Tl2VClF5 (I4mm)

Tl2VClF5 was derived from Tl2VF6 (Fm-3m) by replacing 16.7% of the F by Cl in an ordered pattern.

How was it computed?
VASP relaxed the cell in r2SCAN, with PBE PAW potentials (F, Cl, V_sv, Tl_d), a 520 eV cutoff, Gaussian smearing of 0.1 eV. A copy was also relaxed with PBEsol (GPAW).

Computing times, on virtual CPUs of a shared Intel Xeon server
Method | k-points | One run
r2SCAN (VASP) | 7×7×7 | not given
r2SCAN (GPAW) | 7×7×7 | 4.9 min on 8 CPUs
PBEsol (GPAW) | 7×7×7 | 2.3 min on 8 CPUs
SCAN+rVV10 (VASP) | 7×7×7 | not given
HSE06 (VASP) | 4×4×4 | not given
One run is the wall time to compute the 9-atom cell from scratch, at fixed geometry with those k-points, plus any analysis of its bands, orbitals and charges, which differs between methods.

A machine-learned potential finds that this structure, once disturbed, distorts and gains at least 17 meV per atom. r2SCAN often misses the gap of magnetic compounds like this one. The density of states is a broadened average over interpolated bands, and can be 20% or more from the value at the Fermi level itself. The spins were started parallel, and another order may lie lower. A review of the runs doubts the band gap from r2SCAN (VASP) and SCAN+rVV10 (VASP), as the cell's symmetry or starting geometry may have kept it from a lower structure.

Where are the atoms?
The crystal is tetragonal, I4mm (No. 107), with a = 6.340 Å, c = 8.379 Å. Its sites are Cl 2a (0, 0, 0.273); F 2a (0, 0, 0.771), 8c (0.294, 0.294, 0.494); V 2a (0, 0, 0.992); Tl 4b (0, 1/2, 0.243).

What does the calculation predict?
Method | Formation energy (eV/atom) | Spin moment per atom (μB) | Volume per atom (Å³) | Density of states within 0.4 eV of E_F (states/eV per atom)
r2SCAN | −2.444 | 0.11 | 18.71 | 0.31
PBEsol | −2.154 | 0.11 | 18.54 | 0.42

It has no band gap in r2SCAN, and the states at the Fermi level are mainly V d. PBEsol+DMFT in the program w2dynamics has no result, as its self-consistent loop didn't settle.